Relaxed structures: Li3Fe3NiO8

In Li3Fe3NiO8, every Ni atom was replaced by Pd or Pt. Each began in the structure of Li3Fe3NiO8, and the atoms and the lattice relaxed within its symmetry.

Li3Fe3NiO8 (R-3m), spin-polarized, relaxed in r2SCAN (VASP):
{"group": "R-3m", "cell": {"a": 5.83, "c": 14.384}, "sites": [["Fe", "9e", 0, 0.5, 0], ["Li", "9d", 0, 0.5, 0.5], ["Ni", "3a", 0, 0, 0], ["O", "6c", 0, 0, 0.256], ["O", "18h", 0.0228, 0.5114, 0.7394]]}

Li3Fe3NiO8 (R-3m), spin-polarized, relaxed in PBEsol (Quantum ESPRESSO) (doubtful):
{"group": "R-3m", "cell": {"a": 5.581, "c": 14.162}, "sites": [["Fe", "9e", 0, 0.5, 0], ["Li", "9d", 0, 0.5, 0.5], ["Ni", "3a", 0, 0, 0], ["O", "6c", 0, 0, 0.2584], ["O", "18h", 0.0011, 0.5005, 0.7374]]}

Li3Fe3PdO8 (R-3m), spin-polarized, relaxed in PBEsol (Quantum ESPRESSO):
{"group": "R-3m", "cell": {"a": 5.912, "c": 14.523}, "sites": [["Fe", "9e", 0, 0.5, 0], ["Li", "9d", 0, 0.5, 0.5], ["O", "6c", 0, 0, 0.2572], ["O", "18h", 0.0063, 0.5032, 0.7422], ["Pd", "3a", 0, 0, 0]]}

Li3Fe3PtO8 (R-3m), spin-polarized, not the ground state, relaxed in PBEsol (Quantum ESPRESSO):
{"group": "R-3m", "cell": {"a": 5.925, "c": 14.556}, "sites": [["Fe", "9e", 0, 0.5, 0], ["Li", "9d", 0, 0.5, 0.5], ["O", "6c", 0, 0, 0.2579], ["O", "18h", 0.0061, 0.5031, 0.7425], ["Pt", "3a", 0, 0, 0]]}
